Computed properties of Ti3Nb2Pd (P4/mmm)

The starting structure is a calculated one from the Alexandria database (agm005706189).

The geometry is from PBEsol (420 eV cutoff) under symmetry constraints. Values from the machine-learned potential PET-MAD-S 1.6 follow a separate relaxation.

Computing times, on virtual CPUs of a shared AMD EPYC server
Method | k-points | One run
PBEsol | 12×12×4 | 29 s on 1 CPU
r2SCAN | 12×12×4 | 40 s on 1 CPU
HSE06 | 10×10×3 | 36 s on 4 CPUs
PET-MAD-S 1.6 | n/a | under 1 s on 1 CPU
One run is the wall time to compute the 6-atom cell from scratch, at fixed geometry with those k-points, plus any analysis of its bands, orbitals and charges, which differs between methods.

The plasma energy is the unscreened one, from the bands' slopes on the Fermi surface, which was sampled on a fine grid of its own, and not on the k-mesh. It is not the plasmon's energy, which is shifted by transitions between bands. Among metals that have been measured, Drude fits to optical data mostly come within 10% of such values for simple and noble metals. They are up to about 40% lower for transition metals and their compounds, and lower still for strongly correlated ones. The mean over directions is a root mean square, and can be far from the value in any one direction: here the values in the basal plane and along c differ by a factor of up to 1.9. The product ρλ of resistivity and mean free path follows from the Fermi surface alone, which was sampled on a fine grid of its own, and not on the k-mesh. It assumes one mean free path λ for all electrons, and gives neither ρ nor λ by itself. The smaller it is, the less resistivity a thin film's or wire's surfaces add. As a guide to real films it is rough: among metals that have been measured, fits to resistivity against thickness match it for some, and are larger for most, at times tenfold. The mean over directions is a harmonic one, and can be far from the value in any one direction: here the values in the basal plane and along c differ by a factor of up to 3.7.

The crystal is tetragonal (P4/mmm). Its primitive cell in POSCAR format:
Ti3Nb2Pd
1.0
3.1821 0 0
0 3.1821 0
0 0 9.6199
Ti Nb Pd
3 2 1
Direct
0 0 0
0 0 0.3368
0 0 0.6632
0.5 0.5 0.1692
0.5 0.5 0.8308
0.5 0.5 0.5

Method | Formation energy (eV/atom) | Volume per atom (Å³) | Drude plasma energy (mean over directions), in eV | Resistivity times mean free path, ρλ (mean over directions), in 10⁻¹⁶ Ω m²
PBEsol | −0.202 | 16.24 | 4.81 | 7.65
PET-MAD-S 1.6 | −0.194 | 16.79 | n/a | n/a

It has no band gap in PBEsol, and the states at the Fermi level are mainly Ti d and Nb d. It has none in HSE06 either.

At 0 K, PBEsol finds no imaginary vibration in a supercell of 192 atoms, though r2SCAN in a DFT program finds an imaginary vibration in a supercell of 192 atoms, which may only come from too few k-points.